Relaxed structures: Sc3Se2S

Films of Sc3Se2S with (100) faces were cut to different thicknesses. Each has the bulk's composition, and bare surfaces. Indices refer to the conventional cell of the ordered crystal (Immm). On the cubic axes of the simpler crystal in which S and Se aren't told apart, (100) is of the type {110}. The in-plane lattice was held at the bulk's, and all atoms relaxed.

The (100) surface of Sc3Se2S (Immm), 3.7 Å film, relaxed in r2SCAN:
12
Lattice="11.5162 0 0 0 5.3454 0 0 0 14.8733" pbc="T T F"
Se 2.18 0 5.919
Se 9.336 0 5.919
Sc 2.179 2.673 6.705
Sc 9.337 2.673 6.705
S 5.758 0 7.119
Sc 0 0 7.334
Sc 5.758 2.673 7.539
S 0 2.673 7.754
Sc 3.579 0 8.168
Sc 7.937 0 8.168
Se 3.578 2.673 8.954
Se 7.938 2.673 8.954

The (100) surface of Sc3Se2S (Immm), 3.7 Å film, relaxed in PBEsol:
12
Lattice="11.3991 0 0 0 5.2843 0 0 0 14.8733" pbc="T T F"
Se 2.168 0 5.927
Se 9.231 0 5.927
Sc 2.154 2.642 6.706
Sc 9.245 2.642 6.706
S 5.7 0 7.11
Sc 0 0 7.337
Sc 5.7 2.642 7.536
S 0 2.642 7.763
Sc 3.545 0 8.168
Sc 7.854 0 8.168
Se 3.531 2.642 8.946
Se 7.868 2.642 8.946

The (100) surface of Sc3Se2S (Immm), 3.7 Å film, relaxed in r2SCAN+SOC:
12
Lattice="11.5163 0 0 0 5.3454 0 0 0 14.8733" pbc="T T F"
Se 2.182 0 5.919
Se 9.334 0 5.919
Sc 2.18 2.673 6.703
Sc 9.336 2.673 6.703
S 5.758 0 7.125
Sc 0 0 7.331
Sc 5.758 2.673 7.542
S 0 2.673 7.748
Sc 3.578 0 8.17
Sc 7.939 0 8.17
Se 3.576 2.673 8.954
Se 7.94 2.673 8.954

The (100) surface of Sc3Se2S (Immm), 5.6 Å film, relaxed in r2SCAN:
18
Lattice="11.5162 0 0 0 5.3454 0 0 0 16.7465" pbc="T T F"
Se 1.926 0 6.354
Se 9.59 0 6.354
S 5.758 0 6.515
Sc 1.783 2.673 6.729
Sc 9.733 2.673 6.729
Sc 5.758 2.673 6.759
Sc 0 0 8.373
Sc 3.916 0 8.373
Sc 7.601 0 8.373
S 0 2.673 8.373
Se 3.762 2.673 8.373
Se 7.754 2.673 8.373
Sc 1.783 2.673 10.017
Sc 5.758 2.673 9.987
Sc 9.733 2.673 10.017
S 5.758 0 10.231
Se 1.926 0 10.393
Se 9.59 0 10.393

The (100) surface of Sc3Se2S (Immm), 5.6 Å film, relaxed in PBEsol:
18
Lattice="11.3991 0 0 0 5.2843 0 0 0 16.7465" pbc="T T F"
Se 1.905 0 6.364
Se 9.494 0 6.364
S 5.7 0 6.527
Sc 1.775 2.642 6.743
Sc 9.625 2.642 6.743
Sc 5.7 2.642 6.758
Sc 0 0 8.373
Sc 3.873 0 8.373
Sc 7.526 0 8.373
S 0 2.642 8.373
Se 3.734 2.642 8.373
Se 7.665 2.642 8.373
Sc 1.775 2.642 10.003
Sc 5.7 2.642 9.989
Sc 9.625 2.642 10.003
S 5.7 0 10.22
Se 1.905 0 10.383
Se 9.494 0 10.383

The (100) surface of Sc3Se2S (Immm), 5.6 Å film, relaxed in r2SCAN+SOC:
18
Lattice="11.5163 0 0 0 5.3454 0 0 0 16.7465" pbc="T T F"
Se 1.926 0 6.353
Se 9.59 0 6.353
S 5.758 0 6.515
Sc 1.782 2.673 6.729
Sc 9.734 2.673 6.729
Sc 5.758 2.673 6.759
Sc 0 0 8.373
Sc 3.916 0 8.373
Sc 7.6 0 8.373
S 0 2.673 8.373
Se 3.761 2.673 8.373
Se 7.755 2.673 8.373
Sc 1.782 2.673 10.018
Sc 5.758 2.673 9.987
Sc 9.734 2.673 10.018
S 5.758 0 10.231
Se 1.926 0 10.393
Se 9.59 0 10.393

The (100) surface of Sc3Se2S (Immm), 7.5 Å film, relaxed in r2SCAN:
24
Lattice="11.5162 0 0 0 5.3454 0 0 0 18.6198" pbc="T T F"
Se 1.921 0 6.337
Se 9.595 0 6.337
S 5.758 0 6.391
Sc 1.756 2.673 6.81
Sc 5.758 2.673 6.753
Sc 9.76 2.673 6.81
Sc 0 0 8.317
Sc 3.985 0 8.27
Sc 7.532 0 8.27
Se 3.782 2.673 8.423
Se 7.734 2.673 8.423
S 0 2.673 8.507
S 5.758 0 10.113
Se 1.976 0 10.197
Se 9.54 0 10.197
Sc 1.774 2.673 10.35
Sc 5.758 2.673 10.303
Sc 9.743 2.673 10.35
Sc 4.002 0 11.81
Sc 7.514 0 11.81
Sc 0 0 11.867
S 0 2.673 12.229
Se 3.837 2.673 12.283
Se 7.679 2.673 12.283

The (100) surface of Sc3Se2S (Immm), 7.5 Å film, relaxed in PBEsol:
24
Lattice="11.3991 0 0 0 5.2843 0 0 0 18.6198" pbc="T T F"
Se 1.908 0 6.345
Se 9.491 0 6.345
S 5.7 0 6.427
Sc 1.775 2.642 6.849
Sc 5.7 2.642 6.785
Sc 9.624 2.642 6.849
Sc 0 0 8.307
Sc 3.932 0 8.287
Sc 7.467 0 8.287
S 0 2.642 8.507
Se 3.757 2.642 8.46
Se 7.642 2.642 8.46
S 5.7 0 10.113
Se 1.942 0 10.16
Se 9.457 0 10.16
Sc 1.767 2.642 10.333
Sc 5.7 2.642 10.312
Sc 9.632 2.642 10.333
Sc 0 0 11.835
Sc 3.925 0 11.771
Sc 7.474 0 11.771
S 0 2.642 12.193
Se 3.792 2.642 12.275
Se 7.608 2.642 12.275

The (100) surface of Sc3Se2S (Immm), 7.5 Å film, relaxed in r2SCAN+SOC:
24
Lattice="11.5163 0 0 0 5.3454 0 0 0 18.6198" pbc="T T F"
Se 1.922 0 6.336
Se 9.594 0 6.336
S 5.758 0 6.39
Sc 5.758 2.673 6.749
Sc 1.755 2.673 6.809
Sc 9.761 2.673 6.809
Sc 0 0 8.311
Sc 3.985 0 8.268
Sc 7.531 0 8.268
Se 3.784 2.673 8.422
Se 7.733 2.673 8.422
S 0 2.673 8.509
S 5.758 0 10.111
Se 1.975 0 10.198
Se 9.542 0 10.198
Sc 5.758 2.673 10.309
Sc 1.773 2.673 10.352
Sc 9.743 2.673 10.352
Sc 4.003 0 11.811
Sc 7.513 0 11.811
Sc 0 0 11.87
S 0 2.673 12.23
Se 3.836 2.673 12.284
Se 7.68 2.673 12.284

The (100) surface of Sc3Se2S (Immm), 9.4 Å film, relaxed in r2SCAN:
30
Lattice="11.5162 0 0 0 5.3454 0 0 0 20.4931" pbc="T T F"
Se 1.951 0 6.302
Se 9.565 0 6.302
S 5.758 0 6.43
Sc 1.754 2.673 6.741
Sc 9.762 2.673 6.741
Sc 5.758 2.673 6.765
Sc 0 0 8.191
Sc 3.956 0 8.223
Sc 7.56 0 8.223
S 0 2.673 8.424
Se 3.763 2.673 8.389
Se 7.753 2.673 8.389
Se 1.934 0 10.247
S 5.758 0 10.247
Se 9.583 0 10.247
Sc 1.74 2.673 10.247
Sc 5.758 2.673 10.247
Sc 9.776 2.673 10.247
S 0 2.673 12.069
Se 3.763 2.673 12.104
Se 7.753 2.673 12.104
Sc 0 0 12.302
Sc 3.956 0 12.27
Sc 7.56 0 12.27
Sc 5.758 2.673 13.728
Sc 1.754 2.673 13.752
Sc 9.762 2.673 13.752
S 5.758 0 14.063
Se 1.951 0 14.191
Se 9.565 0 14.191

The (100) surface of Sc3Se2S (Immm), 9.4 Å film, relaxed in PBEsol:
30
Lattice="11.3991 0 0 0 5.2843 0 0 0 20.4931" pbc="T T F"
Se 1.928 0 6.346
Se 9.471 0 6.346
S 5.7 0 6.464
Sc 1.768 2.642 6.794
Sc 5.7 2.642 6.804
Sc 9.631 2.642 6.794
Sc 0 0 8.246
Sc 3.928 0 8.268
Sc 7.471 0 8.268
S 0 2.642 8.433
Se 3.731 2.642 8.433
Se 7.669 2.642 8.433
Se 1.927 0 10.247
S 5.7 0 10.247
Se 9.472 0 10.247
Sc 1.715 2.642 10.247
Sc 5.7 2.642 10.247
Sc 9.684 2.642 10.247
S 0 2.642 12.06
Se 3.731 2.642 12.06
Se 7.669 2.642 12.06
Sc 0 0 12.247
Sc 3.928 0 12.225
Sc 7.471 0 12.225
Sc 1.768 2.642 13.699
Sc 5.7 2.642 13.689
Sc 9.631 2.642 13.699
S 5.7 0 14.029
Se 1.928 0 14.147
Se 9.471 0 14.147

The (100) surface of Sc3Se2S (Immm), 9.4 Å film, relaxed in r2SCAN+SOC:
30
Lattice="11.5163 0 0 0 5.3454 0 0 0 20.4931" pbc="T T F"
Se 1.952 0 6.301
Se 9.564 0 6.301
S 5.758 0 6.429
Sc 1.756 2.673 6.739
Sc 9.76 2.673 6.739
Sc 5.758 2.673 6.764
Sc 0 0 8.191
Sc 3.957 0 8.224
Sc 7.559 0 8.224
S 0 2.673 8.423
Se 3.764 2.673 8.39
Se 7.752 2.673 8.39
Se 1.933 0 10.247
S 5.758 0 10.247
Se 9.583 0 10.247
Sc 1.739 2.673 10.247
Sc 5.758 2.673 10.247
Sc 9.777 2.673 10.247
S 0 2.673 12.071
Se 3.764 2.673 12.103
Se 7.752 2.673 12.103
Sc 0 0 12.302
Sc 3.957 0 12.269
Sc 7.559 0 12.269
Sc 5.758 2.673 13.729
Sc 1.756 2.673 13.754
Sc 9.76 2.673 13.754
S 5.758 0 14.064
Se 1.952 0 14.192
Se 9.564 0 14.192
